Computed properties of Mg3CdO4 (R-3m)

This crystal was modelled from Mg3ZnO4 (R-3m) by replacing Zn by Cd.

VASP relaxed the cell in r2SCAN, with PBE PAW potentials (O, Mg, Cd), a 520 eV cutoff, Gaussian smearing of 0.02 eV. That geometry also served for the hybrid HSE06 (VASP).

Computing times, on virtual CPUs of a shared Intel Xeon server
Method | k-points | One run
r2SCAN (VASP) | 9×9×9 | 5.3 min on 1 CPU
TASK (VASP) | 9×9×9 | 4.4 min on 1 CPU
rSCAN (VASP) | 9×9×9 | 5.7 min on 2 CPUs
M06-SX (VASP) | 5×5×5 | 6.3 min on 8 CPUs
HSE06 (VASP) | 5×5×5 | 7 min on 8 CPUs
HSE06+BSE (VASP) | 9×9×9 | 73 min on 16 CPUs
One run is the wall time to compute the 8-atom cell from scratch, at fixed geometry with those k-points, plus any analysis of its bands, orbitals and charges, which differs between methods. The time of a method with +BSE in its name includes its semilocal bands and screening, but not the run whose gap it borrows.

A mobility here is the drift mobility that phonons alone allow, with no impurities, defects or alloy disorder; a Hall mobility can be 0.6 to 2 times that. It is from the Boltzmann equation at the r2SCAN geometry, with bands fitted to a separate HSE06 run and spin–orbit coupling added. The phonons and couplings are PBEsol's, as the program for them takes no meta-GGA. The phonons are adjusted to match the speeds of sound and zone-centre vibrations of r2SCAN (VASP), and PBEsol's permittivity is lowered by a rule tuned to measured ones. In tests with r2SCAN the mobility was 0.7 to 1.2 times the highest measured one for the purest crystals (Si, Ge, GaAs and InP). Across 33 crystals this ratio was typically 1.3, as it was with PBEsol, and between 0.8 and 5 in four cases out of five. A change of under about 10% can be numerical.

The crystal is trigonal (R-3m). Its primitive cell in JSON:
{"lattice_angstrom": [[1.5243, 2.6402, 0.0], [-1.5243, 2.6402, 0.0], [0.0, -1.7601, 10.1509]], "species": ["O", "O", "O", "O", "Mg", "Mg", "Mg", "Cd"], "fractional": [[0.1166, 0.1166, 0.3499], [0.8834, 0.8834, 0.6501], [0.3727, 0.3727, 0.1181], [0.6273, 0.6273, 0.8819], [0.0, 0.0, 0.0], [0.2545, 0.2545, 0.7634], [0.7455, 0.7455, 0.2366], [0.5, 0.5, 0.5]]}

At 0 K, r2SCAN finds no imaginary vibration at the zone centre.

Band gap (eV): r2SCAN gives 2.94, HSE06 gives 3.88
Formation energy (eV/atom): r2SCAN gives −2.547
Volume per atom (Å³): r2SCAN gives 10.21
Electron mobility at 300 K (mean over directions), in cm²/(V s): r2SCAN gives 161

In r2SCAN the gap is indirect; the valence edge is mainly O p; the conduction edge is mainly O p, Cd s and O s. Excitons were added by the Bethe-Salpeter equation (HSE06+BSE, in VASP), on r2SCAN bands moved rigidly to the gap of HSE06. In tests, such excitons' binding energies lay 10 to 90% above those of published calculations. The ions are held still. In a polar crystal their screening weakens the real binding, at times severalfold if it is well under 1 eV. The equation's k-mesh and limited bands can put its refractive index 5% off, or 10% near the absorption edge. HSE06's gap is often 1 to 3 eV too narrow in a wide-gap crystal, and about 1 eV in a thin film, which puts the excitons too low by as much, and an index up to 15% too high. In HSE06+BSE, the lowest direct exciton's binding energy is 0.67 eV and the mean refractive index at 589 nm is 1.94. The binding energy counts from the smallest direct gap, and that exciton is dark or weak.